Crystal record: Cu3Ru3Nb2 (P-3m1)

This crystal was modelled from Ru3Ir (P63/mmc) by making a 2 + 2 superlattice of Ru and Cu (0001) planes, then replacing Ir by Nb.

VASP relaxed the cell in r2SCAN, with PBE PAW potentials (Cu, Nb_sv, Ru_pv), a 500 eV cutoff, Gaussian smearing of 0.1 eV. A copy was also relaxed with PBEsol (Quantum ESPRESSO) and the machine-learned potential PET-OMat-S.

Computing times, on virtual CPUs of a shared Intel Xeon server
Method | k-points | One run
r2SCAN (VASP) | 7×7×4 | not given
r2SCAN (GPAW) | 7×7×4 | 19 min on 8 CPUs
PBEsol (Quantum ESPRESSO) | 7×7×4 | not given
OFR2 (VASP) | 7×7×4 | not given
PET-OMat-S | n/a | under 1 s on 1 CPU
One run is the wall time to compute the 16-atom cell from scratch, at fixed geometry with those k-points, plus any analysis of its bands, orbitals and charges, which differs between methods.

The density of states is a broadened average over interpolated bands, and can be 20% or more from the value at the Fermi level itself.

{"space_group": "P-3m1 (No. 164)", "abc_angstrom": [5.517, 5.517, 8.54], "angles": [90, 90, 120], "sites": [["Cu", "6i", 0.3152, 0.1576, 0.3826], ["Ru", "6i", 0.1622, 0.3244, 0.1315], ["Nb", "2d", 0.3333, 0.6667, 0.3598], ["Nb", "2d", 0.6667, 0.3333, 0.1155]]}

At 0 K, PET-OMat-S finds no imaginary vibration in a supercell of 64 atoms.

Method | Formation energy (eV/atom) | Volume per atom (Å³) | Bulk modulus (GPa) | Density of states within 0.4 eV of E_F (states/eV per atom)
r2SCAN | −0.112 | 14.07 | n/a | 0.56
PBEsol | −0.095 | 13.76 | n/a | 0.58
PET-OMat-S | −0.053 | 14.43 | 187 | n/a

It has no band gap in r2SCAN, and the states at the Fermi level are mainly Ru d and Nb d.